Relaxed structures: Hf2CO

In Hf2CO, one Hf atom in 14 was replaced by Ti or Ta. All runs used one cell of 28 atoms, in which the atoms and the lattice relaxed.

Hf2CO (R-3m), relaxed in r2SCAN:
{"group": "R-3m", "cell": {"a": 3.246, "c": 16.054}, "sites": [["C", "3a", 0, 0, 0], ["Hf", "6c", 0, 0, 0.2578], ["O", "3b", 0, 0, 0.5]]}

Ti substituting for Hf in Hf2CO (R-3m), 1 in 14, relaxed in r2SCAN:
{"group": "R3", "cell": {"a": 8.555, "c": 16.009}, "sites": [["C", "3a", 0, 0, 0.1437], ["C", "9b", 0.0474, 0.236, 0.8102], ["C", "9b", 0.1431, 0.7148, 0.1432], ["Hf", "3a", 0, 0, 0.4009], ["Hf", "9b", 0.0463, 0.2367, 0.0667], ["Hf", "9b", 0.0492, 0.2405, 0.5524], ["Hf", "9b", 0.1418, 0.7154, 0.8857], ["Hf", "9b", 0.1437, 0.7141, 0.4009], ["O", "3a", 0, 0, 0.6432], ["O", "9b", 0.0475, 0.2387, 0.3096], ["O", "9b", 0.1437, 0.7127, 0.6427], ["Ti", "3a", 0, 0, 0.8781]]}

Ti substituting for Hf in Hf2CO (R-3m), 1 in 14, relaxed in PBEsol:
{"group": "R3", "cell": {"a": 8.508, "c": 15.876}, "sites": [["C", "3a", 0, 0, 0.1438], ["C", "9b", 0.0472, 0.2352, 0.8103], ["C", "9b", 0.1432, 0.7149, 0.1431], ["Hf", "3a", 0, 0, 0.4001], ["Hf", "9b", 0.046, 0.2367, 0.0661], ["Hf", "9b", 0.0494, 0.2403, 0.5533], ["Hf", "9b", 0.1417, 0.7154, 0.8866], ["Hf", "9b", 0.1436, 0.7143, 0.3998], ["O", "3a", 0, 0, 0.6432], ["O", "9b", 0.0475, 0.2385, 0.3096], ["O", "9b", 0.146, 0.7121, 0.6424], ["Ti", "3a", 0, 0, 0.8788]]}

Ta substituting for Hf in Hf2CO (R-3m), 1 in 14, relaxed in r2SCAN:
{"group": "R3", "cell": {"a": 8.573, "c": 16.017}, "sites": [["C", "3a", 0, 0, 0.2865], ["C", "9b", 0.0475, 0.2374, 0.9526], ["C", "9b", 0.143, 0.7148, 0.286], ["Hf", "3a", 0, 0, 0.5439], ["Hf", "9b", 0.045, 0.2376, 0.2104], ["Hf", "9b", 0.0479, 0.2387, 0.6954], ["Hf", "9b", 0.1419, 0.7144, 0.0287], ["Hf", "9b", 0.1428, 0.7145, 0.5435], ["O", "3a", 0, 0, 0.7857], ["O", "9b", 0.048, 0.2384, 0.4524], ["O", "9b", 0.1442, 0.7109, 0.7856], ["Ta", "3a", 0, 0, 0.0201]]}

Ta substituting for Hf in Hf2CO (R-3m), 1 in 14, relaxed in PBEsol:
{"group": "R3", "cell": {"a": 8.529, "c": 15.87}, "sites": [["C", "3a", 0, 0, 0.1437], ["C", "9b", 0.0473, 0.2367, 0.8098], ["C", "9b", 0.1432, 0.7149, 0.1432], ["Hf", "3a", 0, 0, 0.3999], ["Hf", "9b", 0.0451, 0.2376, 0.0669], ["Hf", "9b", 0.0482, 0.2387, 0.5534], ["Hf", "9b", 0.142, 0.7146, 0.8868], ["Hf", "9b", 0.1426, 0.7147, 0.3995], ["O", "3a", 0, 0, 0.6428], ["O", "9b", 0.048, 0.2383, 0.3096], ["O", "9b", 0.146, 0.7106, 0.6426], ["Ta", "3a", 0, 0, 0.8786]]}
